Relaxed structures: BiInO3

Films of BiInO3 with (001) faces were cut to different thicknesses. Each has the bulk's composition, and bare surfaces. The in-plane lattice was held at the bulk's, and all atoms relaxed.

BiInO3 (Pnma), relaxed in r2SCAN+rVV10:
{"group": "Pnma", "cell": {"a": 6.021, "b": 8.092, "c": 5.58}, "sites": [["Bi", "4c", 0.0429, 0.25, 0.4878], ["In", "4a", 0, 0, 0], ["O", "4c", 0.0451, 0.75, 0.1325], ["O", "8d", 0.184, 0.5571, 0.6699]]}

The (001) surface of BiInO3 (Pnma), 5.6 Å film, relaxed in HSE06:
20
Lattice="6.0359 0 0 0 8.1047 0 0 0 17.7178" pbc="T T F"
O 1.608 0.442 6.643
O 1.608 3.61 6.643
Bi 2.867 6.079 6.717
Bi 2.931 2.026 6.907
O 0.966 6.079 7.567
O 4.071 4.518 7.798
O 4.071 7.639 7.798
In 0.139 4.08 7.992
In 0.139 8.077 7.992
O 5.745 2.026 8.701
O 2.727 2.026 9.017
In 3.157 4.08 9.726
In 3.157 8.077 9.726
O 1.053 4.518 9.919
O 1.053 7.639 9.919
O 3.984 6.079 10.151
Bi 5.949 2.026 10.811
Bi 5.885 6.079 11.001
O 4.626 0.442 11.075
O 4.626 3.61 11.075

The (001) surface of BiInO3 (Pnma), 5.6 Å film, relaxed in PBEsol:
20
Lattice="6.028 0 0 0 8.0831 0 0 0 17.7178" pbc="T T F"
O 1.644 0.402 6.634
O 1.644 3.639 6.634
Bi 2.823 6.062 6.715
Bi 2.98 2.021 6.939
O 0.91 6.062 7.581
O 4.065 4.465 7.784
O 4.065 7.66 7.784
In 0.142 4.064 7.989
In 0.142 8.061 7.989
O 5.695 2.021 8.659
O 2.681 2.021 9.059
In 3.156 4.064 9.729
In 3.156 8.061 9.729
O 1.051 4.465 9.934
O 1.051 7.66 9.934
O 3.924 6.062 10.137
Bi 5.994 2.021 10.778
Bi 5.837 6.062 11.002
O 4.658 0.402 11.084
O 4.658 3.639 11.084

The (001) surface of BiInO3 (Pnma), 5.6 Å film, relaxed in r2SCAN:
20
Lattice="6.0393 0 0 0 8.1249 0 0 0 17.7178" pbc="T T F"
O 1.626 0.432 6.645
O 1.626 3.63 6.645
Bi 2.854 6.094 6.709
Bi 2.958 2.031 6.915
O 0.938 6.094 7.562
O 4.072 4.52 7.796
O 4.072 7.667 7.796
In 0.136 4.09 7.99
In 0.136 8.097 7.99
O 5.739 2.031 8.682
O 2.72 2.031 9.036
In 3.156 4.09 9.728
In 3.156 8.097 9.728
O 1.052 4.52 9.922
O 1.052 7.667 9.922
O 3.958 6.094 10.155
Bi 5.978 2.031 10.802
Bi 5.874 6.094 11.008
O 4.646 0.432 11.073
O 4.646 3.63 11.073

The (001) surface of BiInO3 (Pnma), 5.6 Å film, relaxed in r2SCAN+rVV10:
20
Lattice="6.0207 0 0 0 8.0925 0 0 0 17.7178" pbc="T T F"
O 1.628 0.427 6.648
O 1.628 3.619 6.648
Bi 2.841 6.069 6.709
Bi 2.964 2.023 6.922
O 0.929 6.069 7.569
O 4.057 4.499 7.796
O 4.057 7.64 7.796
In 0.135 4.072 7.99
In 0.135 8.067 7.99
O 5.711 2.023 8.679
O 2.701 2.023 9.039
In 3.145 4.072 9.728
In 3.145 8.067 9.728
O 1.046 4.499 9.921
O 1.046 7.64 9.921
O 3.939 6.069 10.149
Bi 5.974 2.023 10.796
Bi 5.851 6.069 11.009
O 4.638 0.427 11.07
O 4.638 3.619 11.07

The (001) surface of BiInO3 (Pnma), 8.4 Å film, relaxed in HSE06:
30
Lattice="6.0359 0 0 0 8.1047 0 0 0 20.5172" pbc="T T F"
O 1.757 0.449 6.624
O 1.757 3.603 6.624
Bi 2.92 6.079 6.913
Bi 3.01 2.026 7.182
O 0.812 6.079 7.338
In 0.096 4.087 7.715
In 0.096 8.07 7.715
O 4.057 4.62 8.147
O 4.057 7.537 8.147
O 5.705 2.026 8.28
O 2.702 2.026 9.339
O 1.102 4.403 9.598
O 1.102 7.755 9.598
Bi 5.756 6.079 10.217
In 3.018 0 10.259
Bi 0.28 2.026 10.301
In 3.018 4.052 10.259
O 4.934 0.35 10.919
O 4.934 3.702 10.919
O 3.334 6.079 11.178
O 0.331 6.079 12.237
O 1.979 0.568 12.37
O 1.979 3.485 12.37
In 5.94 0.035 12.802
In 5.94 4.018 12.802
O 5.224 2.026 13.179
Bi 3.026 6.079 13.335
Bi 3.115 2.026 13.604
O 4.279 4.502 13.893
O 4.279 7.656 13.893

The (001) surface of BiInO3 (Pnma), 8.4 Å film, relaxed in PBEsol:
30
Lattice="6.028 0 0 0 8.0831 0 0 0 20.5172" pbc="T T F"
O 1.804 0.402 6.625
O 1.804 3.64 6.625
Bi 2.878 6.062 6.93
Bi 3.054 2.021 7.212
O 0.738 6.062 7.292
In 0.092 4.065 7.703
In 0.092 8.059 7.703
O 5.666 2.021 8.245
O 4.049 4.596 8.2
O 4.049 7.529 8.2
O 2.691 2.021 9.366
O 1.093 4.376 9.578
O 1.093 7.748 9.578
Bi 5.704 6.062 10.209
In 3.014 0 10.259
Bi 0.324 2.021 10.308
In 3.014 4.042 10.259
O 4.935 0.335 10.939
O 4.935 3.707 10.939
O 3.337 6.062 11.151
O 1.979 0.554 12.317
O 1.979 3.488 12.317
O 0.362 6.062 12.272
In 5.936 0.024 12.814
In 5.936 4.018 12.814
O 5.29 2.021 13.225
Bi 2.974 6.062 13.305
Bi 3.15 2.021 13.588
O 4.224 4.443 13.893
O 4.224 7.681 13.893

The (001) surface of BiInO3 (Pnma), 8.4 Å film, relaxed in r2SCAN:
30
Lattice="6.0393 0 0 0 8.1249 0 0 0 20.5172" pbc="T T F"
O 1.764 0.433 6.631
O 1.764 3.63 6.631
Bi 2.888 6.094 6.928
Bi 3.022 2.031 7.186
O 0.752 6.094 7.308
In 0.076 4.092 7.71
In 0.076 8.095 7.71
O 4.041 4.626 8.183
O 4.041 7.561 8.183
O 5.689 2.031 8.265
O 2.707 2.031 9.348
O 1.1 4.418 9.58
O 1.1 7.77 9.58
Bi 5.75 6.094 10.212
In 3.02 0 10.259
Bi 0.289 2.031 10.305
In 3.02 4.062 10.259
O 4.939 0.355 10.937
O 4.939 3.707 10.937
O 3.332 6.094 11.17
O 1.998 0.564 12.334
O 1.998 3.499 12.334
O 0.35 6.094 12.253
In 5.964 0.03 12.808
In 5.964 4.033 12.808
O 5.287 2.031 13.209
Bi 3.017 6.094 13.331
Bi 3.151 2.031 13.59
O 4.275 4.495 13.886
O 4.275 7.692 13.886

The (001) surface of BiInO3 (Pnma), 8.4 Å film, relaxed in r2SCAN+rVV10:
30
Lattice="6.0207 0 0 0 8.0925 0 0 0 20.5172" pbc="T T F"
O 1.762 0.424 6.643
O 1.762 3.622 6.643
Bi 2.862 6.069 6.94
Bi 3.023 2.023 7.197
O 0.724 6.069 7.306
In 0.065 4.071 7.714
In 0.065 8.067 7.714
O 4.019 4.605 8.201
O 4.019 7.533 8.201
O 5.661 2.023 8.273
O 2.701 2.023 9.349
O 1.094 4.404 9.576
O 1.094 7.735 9.576
Bi 5.724 6.069 10.204
In 3.01 0 10.259
Bi 0.297 2.023 10.313
In 3.01 4.046 10.259
O 4.926 0.358 10.942
O 4.926 3.689 10.942
O 3.32 6.069 11.168
O 0.36 6.069 12.244
O 2.002 0.559 12.316
O 2.002 3.487 12.316
In 5.956 0.025 12.803
In 5.956 4.021 12.803
O 5.297 2.023 13.211
Bi 2.998 6.069 13.321
Bi 3.159 2.023 13.577
O 4.258 4.471 13.874
O 4.258 7.668 13.874

The (001) surface of BiInO3 (Pnma), 11.2 Å film, relaxed in HSE06:
40
Lattice="6.0359 0 0 0 8.1047 0 0 0 23.3165" pbc="T T F"
O 1.725 0.421 6.443
O 1.725 3.632 6.443
Bi 2.886 6.079 6.626
Bi 3.003 2.026 6.811
O 0.889 6.079 7.271
In 0.147 4.072 7.698
In 0.147 8.085 7.698
O 4.082 4.637 7.859
O 4.082 7.52 7.859
O 5.706 2.026 8.273
O 2.719 2.026 8.91
O 1.087 4.404 9.581
O 1.087 7.753 9.581
In 3.119 0.013 9.71
In 3.119 4.04 9.71
Bi 0.126 2.026 10.401
Bi 5.883 6.079 10.498
O 3.314 6.079 10.748
O 4.737 0.477 10.869
O 4.737 3.575 10.869
O 1.719 0.477 12.448
O 1.719 3.575 12.448
O 0.296 6.079 12.568
Bi 2.865 6.079 12.819
Bi 3.144 2.026 12.916
In 0.101 0.013 13.606
In 0.101 4.04 13.606
O 4.105 4.404 13.736
O 4.105 7.753 13.736
O 5.737 2.026 14.407
O 2.689 2.026 15.044
O 1.064 4.637 15.457
O 1.064 7.52 15.457
In 3.165 4.072 15.618
In 3.165 8.085 15.618
O 3.907 6.079 16.045
Bi 6.021 2.026 16.506
Bi 5.904 6.079 16.69
O 4.743 0.421 16.873
O 4.743 3.632 16.873

The (001) surface of BiInO3 (Pnma), 11.2 Å film, relaxed in PBEsol:
40
Lattice="6.028 0 0 0 8.0831 0 0 0 23.3165" pbc="T T F"
O 1.816 0.384 6.611
O 1.816 3.657 6.611
Bi 2.845 6.062 6.885
Bi 3.082 2.021 7.124
O 0.727 6.062 7.259
In 0.102 4.049 7.718
In 0.102 8.075 7.718
O 4.054 4.591 8.167
O 4.054 7.533 8.167
O 5.633 2.021 8.26
O 2.711 2.021 9.261
O 1.054 4.391 9.584
O 1.054 7.734 9.584
In 3.07 0.017 10.087
In 3.07 4.024 10.087
Bi 5.794 6.062 10.346
Bi 0.283 2.021 10.421
O 3.301 6.062 10.886
O 4.841 0.489 11.187
O 4.841 3.552 11.187
O 1.827 0.489 12.129
O 1.827 3.552 12.129
O 0.287 6.062 12.43
Bi 3.297 2.021 12.896
Bi 2.78 6.062 12.971
In 0.056 0.017 13.23
In 0.056 4.024 13.23
O 4.068 4.391 13.732
O 4.068 7.734 13.732
O 5.725 2.021 14.055
O 2.619 2.021 15.057
O 1.04 4.591 15.149
O 1.04 7.533 15.149
In 3.116 4.049 15.598
In 3.116 8.075 15.598
O 3.741 6.062 16.057
Bi 0.068 2.021 16.193
Bi 5.859 6.062 16.431
O 4.83 0.384 16.705
O 4.83 3.657 16.705

The (001) surface of BiInO3 (Pnma), 11.2 Å film, relaxed in r2SCAN:
40
Lattice="6.0393 0 0 0 8.1249 0 0 0 23.3165" pbc="T T F"
O 1.78 0.419 6.609
O 1.78 3.643 6.609
Bi 2.866 6.094 6.871
Bi 3.052 2.031 7.083
O 0.758 6.094 7.272
In 0.096 4.077 7.726
In 0.096 8.11 7.726
O 4.055 4.625 8.137
O 4.055 7.562 8.137
O 5.672 2.031 8.29
O 2.743 2.031 9.228
O 1.075 4.431 9.579
O 1.075 7.757 9.579
In 3.08 0.02 10.063
In 3.08 4.042 10.063
Bi 0.242 2.031 10.419
Bi 5.842 6.094 10.361
O 3.297 6.094 10.878
O 4.855 0.483 11.145
O 4.855 3.58 11.145
O 1.835 0.483 12.172
O 1.835 3.58 12.172
O 0.277 6.094 12.439
Bi 3.261 2.031 12.898
Bi 2.822 6.094 12.956
In 0.06 0.02 13.254
In 0.06 4.042 13.254
O 4.095 4.431 13.737
O 4.095 7.757 13.737
O 5.763 2.031 14.088
O 2.652 2.031 15.026
O 1.036 4.625 15.18
O 1.036 7.562 15.18
In 3.115 4.077 15.59
In 3.115 8.11 15.59
O 3.778 6.094 16.044
Bi 0.033 2.031 16.234
Bi 5.886 6.094 16.445
O 4.8 0.419 16.708
O 4.8 3.643 16.708

The (001) surface of BiInO3 (Pnma), 11.2 Å film, relaxed in r2SCAN+rVV10:
40
Lattice="6.0207 0 0 0 8.0925 0 0 0 23.3165" pbc="T T F"
O 1.786 0.411 6.632
O 1.786 3.635 6.632
Bi 2.85 6.069 6.896
Bi 3.059 2.023 7.112
O 0.737 6.069 7.282
In 0.089 4.058 7.735
In 0.089 8.081 7.735
O 4.039 4.605 8.168
O 4.039 7.534 8.168
O 5.647 2.023 8.301
O 2.736 2.023 9.254
O 1.068 4.411 9.584
O 1.068 7.728 9.584
In 3.068 0.018 10.089
In 3.068 4.029 10.089
Bi 5.811 6.069 10.35
Bi 0.264 2.023 10.425
O 3.283 6.069 10.891
O 4.85 0.479 11.164
O 4.85 3.567 11.164
O 1.84 0.479 12.153
O 1.84 3.567 12.153
O 0.272 6.069 12.425
Bi 3.275 2.023 12.891
Bi 2.8 6.069 12.967
In 0.058 0.018 13.228
In 0.058 4.029 13.228
O 4.078 4.411 13.733
O 4.078 7.728 13.733
O 5.746 2.023 14.062
O 2.637 2.023 15.016
O 1.029 4.605 15.149
O 1.029 7.534 15.149
In 3.099 4.058 15.581
In 3.099 8.081 15.581
O 3.747 6.069 16.035
Bi 0.048 2.023 16.204
Bi 5.86 6.069 16.42
O 4.796 0.411 16.685
O 4.796 3.635 16.685
